Relaxed structures: NaBaIrH6

In NaBaIrH6, one Ir atom in 4 was replaced by Mn, Ru or Pb. All runs used one cell of 36 atoms, in which the atoms and the lattice relaxed.

NaBaIrH6 (F-43m), relaxed in r2SCAN (VASP):
{"group": "F-43m", "cell": {"a": 7.784}, "sites": [["Ba", "4b", 0, 0, 0.5], ["H", "24g", 0.0345, 0.25, 0.75], ["Ir", "4d", 0.25, 0.25, 0.75], ["Na", "4a", 0, 0, 0]]}

NaBaIrH6 (F-43m), relaxed in PBEsol (VASP):
{"group": "F-43m", "cell": {"a": 7.704}, "sites": [["Ba", "4b", 0, 0, 0.5], ["H", "24g", 0.032, 0.25, 0.75], ["Ir", "4d", 0.25, 0.25, 0.75], ["Na", "4a", 0, 0, 0]]}

Mn substituting for Ir in NaBaIrH6 (F-43m), 1 in 4, spin-polarized, relaxed in r2SCAN (VASP):
{"group": "P-43m", "cell": {"a": 7.764}, "sites": [["Ba", "4e", 0.2525, 0.2525, 0.2525], ["H", "6f", 0, 0, 0.2838], ["H", "6g", 0.2877, 0.5, 0.5], ["H", "12h", 0, 0.216, 0.5], ["Ir", "3d", 0, 0, 0.5], ["Mn", "1b", 0.5, 0.5, 0.5], ["Na", "4e", 0.2455, 0.2455, 0.7545]]}

Mn substituting for Ir in NaBaIrH6 (F-43m), 1 in 4, spin-polarized, relaxed in PBEsol (VASP):
{"group": "P-43m", "cell": {"a": 7.683}, "sites": [["Ba", "4e", 0.2526, 0.2526, 0.2526], ["H", "6f", 0, 0, 0.2813], ["H", "6g", 0.2857, 0.5, 0.5], ["H", "12h", 0, 0.2186, 0.5], ["Ir", "3d", 0, 0, 0.5], ["Mn", "1b", 0.5, 0.5, 0.5], ["Na", "4e", 0.2462, 0.2462, 0.7538]]}

Ru substituting for Ir in NaBaIrH6 (F-43m), 1 in 4, spin-polarized, relaxed in r2SCAN (VASP):
{"group": "P-43m", "cell": {"a": 7.795}, "sites": [["Ba", "4e", 0.2496, 0.2496, 0.2496], ["H", "6f", 0, 0, 0.2847], ["H", "6g", 0.2804, 0.5, 0.5], ["H", "12h", 0, 0.2152, 0.5], ["Ir", "3d", 0, 0, 0.5], ["Na", "4e", 0.2491, 0.2491, 0.7509], ["Ru", "1b", 0.5, 0.5, 0.5]]}

Ru substituting for Ir in NaBaIrH6 (F-43m), 1 in 4, spin-polarized, relaxed in PBEsol (VASP):
{"group": "P-43m", "cell": {"a": 7.71}, "sites": [["Ba", "4e", 0.2499, 0.2499, 0.2499], ["H", "6f", 0, 0, 0.2821], ["H", "6g", 0.278, 0.5, 0.5], ["H", "12h", 0, 0.2178, 0.5], ["Ir", "3d", 0, 0, 0.5], ["Na", "4e", 0.2489, 0.2489, 0.7511], ["Ru", "1b", 0.5, 0.5, 0.5]]}
